Relaxed structures: ScInGaN3

One point defect at a time was put into ScInGaN3: Sc-on-Ga antisite (site 1 of 2); Ga interstitial. The perfect cell has 36 atoms. Its lattice was held, and the atoms relaxed.

ScInGaN3 (Cm), relaxed in r2SCAN:
{"group": "Cm", "cell": {"a": 12.286, "b": 3.404, "c": 8.096, "beta": 103.51}, "sites": [["Ga", "2a", 0.1088, 0.5, 0.724], ["Ga", "2a", 0.3886, 0.5, 0.7719], ["In", "2a", 0.2765, 0, 0.0456], ["In", "2a", 0.4495, 0.5, 0.3976], ["N", "2a", 0.1013, 0, 0.5936], ["N", "2a", 0.1481, 0, 0.1891], ["N", "2a", 0.2585, 0.5, 0.8817], ["N", "2a", 0.3184, 0.5, 0.5318], ["N", "2a", 0.4307, 0, 0.2339], ["N", "2a", 0.4789, 0, 0.8355], ["Sc", "2a", 0.0556, 0.5, 0.1024], ["Sc", "2a", 0.2251, 0, 0.4528]]}

ScInGaN3 (Cm), relaxed in r2SCAN+D3(BJ)-ATM:
{"group": "Cm", "cell": {"a": 12.251, "b": 3.397, "c": 8.077, "beta": 103.44}, "sites": [["Ga", "2a", 0.1088, 0.5, 0.724], ["Ga", "2a", 0.3886, 0.5, 0.772], ["In", "2a", 0.2765, 0, 0.0456], ["In", "2a", 0.4497, 0.5, 0.3976], ["N", "2a", 0.1013, 0, 0.5938], ["N", "2a", 0.148, 0, 0.1893], ["N", "2a", 0.2584, 0.5, 0.8817], ["N", "2a", 0.3185, 0.5, 0.5319], ["N", "2a", 0.4306, 0, 0.2339], ["N", "2a", 0.4788, 0, 0.8355], ["Sc", "2a", 0.0556, 0.5, 0.1022], ["Sc", "2a", 0.2252, 0, 0.4526]]}

A neutral Sc-on-Ga antisite (site 1 of 2) in ScInGaN3 (Cm), 36-atom cell, relaxed in r2SCAN:
36
Lattice="-6.1427 -5.1061 -0.0527 6.1427 -5.1061 0.0527 -1.959 0 7.8556" pbc="T T T"
In -2.842 -5.106 0.343
In 3.304 -6.814 0.39
In 3.304 -3.398 0.39
Sc 0.496 -8.486 0.828
Sc 0.498 -5.106 0.794
Sc 0.496 -1.726 0.828
N 1.456 -6.802 1.503
N -4.7 -5.106 1.465
N 1.456 -3.411 1.503
N -1.309 -8.495 1.826
N -1.297 -5.106 1.817
N -1.309 -1.717 1.826
In -1.416 -6.796 3.117
In 4.755 -5.106 3.13
In -1.416 -3.416 3.117
Sc 1.869 -6.812 3.558
Sc -4.304 -5.106 3.555
Sc 1.869 -3.4 3.558
N 2.856 -5.106 4.117
N -3.287 -6.799 4.162
N -3.287 -3.413 4.162
N 0.08 -6.793 4.657
N -6.124 -5.106 4.659
N 0.08 -3.419 4.657
Ga -0.068 -8.465 5.712
Ga -0.109 -5.106 5.696
Ga -0.068 -1.747 5.712
Ga -2.874 -6.775 6.059
Sc 3.333 -5.106 6.093
Ga -2.874 -3.437 6.059
N -1.841 -8.391 6.603
N -1.911 -5.106 6.553
N -1.841 -1.821 6.603
N -4.685 -6.805 6.903
N -4.685 -3.407 6.903
N 1.389 -5.106 6.962

A neutral Sc-on-Ga antisite (site 1 of 2) in ScInGaN3 (Cm), 36-atom cell, relaxed in PBEsol:
36
Lattice="-6.1212 -5.0909 -0.0515 6.1212 -5.0909 0.0515 -1.9536 0 7.8387" pbc="T T T"
In -2.835 -5.091 0.347
In 3.291 -6.792 0.389
In 3.291 -3.39 0.389
Sc 0.495 -8.462 0.826
Sc 0.497 -5.091 0.793
Sc 0.495 -1.72 0.826
N 1.446 -6.781 1.501
N -4.689 -5.091 1.464
N 1.446 -3.4 1.501
N -1.302 -8.47 1.821
N -1.289 -5.091 1.812
N -1.302 -1.712 1.821
In -1.413 -6.776 3.11
In 4.737 -5.091 3.124
In -1.413 -3.406 3.11
Sc 1.862 -6.791 3.546
Sc -4.292 -5.091 3.541
Sc 1.862 -3.39 3.546
N 2.84 -5.091 4.111
N -3.283 -6.778 4.151
N -3.283 -3.404 4.151
N 0.083 -6.774 4.643
N -6.097 -5.091 4.645
N 0.083 -3.408 4.643
Ga -0.068 -8.441 5.698
Ga -0.109 -5.091 5.681
Ga -0.068 -1.741 5.698
Ga -2.863 -6.756 6.049
Ga -2.863 -3.426 6.049
Sc 3.322 -5.091 6.081
N -1.902 -5.091 6.545
N -1.837 -8.371 6.593
N -1.837 -1.81 6.593
N -4.67 -6.785 6.892
N 1.391 -5.091 6.943
N -4.67 -3.397 6.892

A neutral Sc-on-Ga antisite (site 1 of 2) in ScInGaN3 (Cm), 36-atom cell, relaxed in r2SCAN+D3(BJ)-ATM:
36
Lattice="-6.1251 -5.0948 -0.0561 6.1251 -5.0948 0.0561 -1.949 0 7.8387" pbc="T T T"
In -2.834 -5.095 0.341
In 3.296 -6.799 0.39
In 3.296 -3.391 0.39
Sc 0.496 -8.467 0.826
Sc 0.498 -5.095 0.79
Sc 0.496 -1.722 0.826
N 1.452 -6.786 1.501
N -4.687 -5.095 1.462
N 1.452 -3.403 1.501
N -1.306 -8.476 1.821
N -1.292 -5.095 1.811
N -1.306 -1.714 1.821
In -1.408 -6.78 3.11
In 4.746 -5.095 3.126
In -1.408 -3.409 3.11
Sc -4.29 -5.095 3.546
Sc 1.867 -6.798 3.551
Sc 1.867 -3.392 3.551
N 2.851 -5.095 4.11
N -3.275 -6.783 4.153
N -3.275 -3.406 4.153
N 0.083 -6.779 4.648
N -6.106 -5.095 4.649
N 0.083 -3.411 4.648
Ga -0.065 -8.446 5.701
Ga -0.106 -5.095 5.683
Ga -0.065 -1.744 5.701
Ga -2.863 -6.76 6.046
Ga -2.863 -3.43 6.046
Sc 3.329 -5.095 6.082
N -1.903 -5.095 6.538
N -1.834 -8.371 6.59
N -1.834 -1.818 6.59
N -4.67 -6.79 6.887
N 1.389 -5.095 6.948
N -4.67 -3.4 6.887

A neutral Ga interstitial in ScInGaN3 (Cm), 36-atom cell, relaxed in r2SCAN (doubtful: the result may have an error that comes from the set-up or the analysis):
37
Lattice="-6.1427 -5.1061 -0.0527 6.1427 -5.1061 0.0527 -1.959 0 7.8556" pbc="T T T"
In 3.232 -6.71 0.4
In -2.762 -5.106 0.384
In 3.232 -3.502 0.4
Sc 0.505 -8.54 0.821
Sc 0.505 -1.672 0.821
Sc 0.435 -5.106 0.854
N 1.406 -6.82 1.532
N -4.676 -5.106 1.525
N 1.406 -3.393 1.532
N -1.345 -8.54 1.798
N -1.345 -1.673 1.798
N -1.302 -5.106 1.927
In -1.094 -6.869 3.063
In -1.094 -3.344 3.063
In 4.836 -5.106 3.172
Sc 2.188 -6.929 3.488
Sc 2.188 -3.283 3.488
Sc -4.282 -5.106 3.574
N 2.913 -5.106 4.217
N -3.009 -6.641 4.294
N -3.009 -3.571 4.294
N 0.458 -7.072 4.523
N 0.458 -3.14 4.523
N -6.044 -5.106 4.691
Ga -1.856 -5.106 5.067
Ga 0.482 -5.106 5.269
Ga -0.087 -8.511 5.709
Ga -0.087 -1.701 5.709
Ga 3.348 -5.106 6.116
Ga -3.106 -6.99 6.258
Ga -3.106 -3.222 6.258
N -1.896 -8.515 6.582
N -1.896 -1.697 6.582
N -2.484 -5.106 6.872
N 1.531 -5.106 6.871
N -4.865 -6.864 7.021
N -4.865 -3.348 7.021

A neutral Ga interstitial in ScInGaN3 (Cm), 36-atom cell, relaxed in PBEsol (doubtful: the result may have an error that comes from the set-up or the analysis):
37
Lattice="-6.1212 -5.0909 -0.0515 6.1212 -5.0909 0.0515 -1.9536 0 7.8387" pbc="T T T"
In 3.208 -6.694 0.397
In -2.771 -5.091 0.399
In 3.208 -3.488 0.397
Sc 0.492 -8.517 0.829
Sc 0.437 -5.091 0.849
Sc 0.492 -1.665 0.829
N 1.389 -6.802 1.534
N -4.674 -5.091 1.534
N 1.389 -3.38 1.534
N -1.351 -8.52 1.793
N -1.351 -1.662 1.793
N -1.297 -5.091 1.914
In -1.082 -6.85 3.048
In -1.082 -3.332 3.048
In 4.808 -5.091 3.171
Sc 2.186 -6.915 3.472
Sc 2.186 -3.267 3.472
Sc -4.276 -5.091 3.572
N 2.879 -5.091 4.217
N -3.003 -6.622 4.273
N -3.003 -3.559 4.273
N 0.464 -7.061 4.509
N 0.464 -3.12 4.509
N -6.031 -5.091 4.684
Ga -1.829 -5.091 5.027
Ga 0.517 -5.091 5.234
Ga -0.093 -8.485 5.701
Ga -0.093 -1.696 5.701
Ga 3.342 -5.091 6.115
Ga -3.086 -6.96 6.244
Ga -3.086 -3.222 6.244
N -1.888 -8.487 6.581
N -1.888 -1.695 6.581
N -2.439 -5.091 6.846
N 1.525 -5.091 6.863
N -4.845 -6.834 7.011
N -4.845 -3.347 7.011

A neutral Ga interstitial in ScInGaN3 (Cm), 36-atom cell, relaxed in r2SCAN+D3(BJ)-ATM (doubtful: the result may have an error that comes from the set-up or the analysis):
37
Lattice="-6.1251 -5.0948 -0.0561 6.1251 -5.0948 0.0561 -1.949 0 7.8387" pbc="T T T"
In 3.218 -6.694 0.401
In -2.758 -5.095 0.385
In 3.218 -3.496 0.401
Sc 0.501 -8.522 0.819
Sc 0.433 -5.095 0.848
Sc 0.501 -1.668 0.819
N 1.397 -6.805 1.532
N -4.667 -5.095 1.523
N 1.397 -3.384 1.532
N -1.348 -8.52 1.795
N -1.348 -1.669 1.795
N -1.3 -5.095 1.923
In -1.079 -6.854 3.056
In -1.079 -3.336 3.056
In 4.829 -5.095 3.17
Sc 2.193 -6.916 3.478
Sc 2.193 -3.274 3.478
Sc -4.266 -5.095 3.566
N 2.906 -5.095 4.211
N -2.993 -6.627 4.283
N -2.993 -3.563 4.283
N 0.467 -7.058 4.515
N 0.467 -3.131 4.515
N -6.024 -5.095 4.682
Ga -1.843 -5.095 5.052
Ga 0.492 -5.095 5.253
Ga -0.086 -8.491 5.698
Ga -0.086 -1.699 5.698
Ga 3.343 -5.095 6.106
Ga -3.096 -6.973 6.243
Ga -3.096 -3.217 6.243
N -1.89 -8.495 6.568
N -1.89 -1.695 6.568
N -2.474 -5.095 6.854
N 1.53 -5.095 6.857
N -4.852 -6.847 7.007
N -4.852 -3.342 7.007
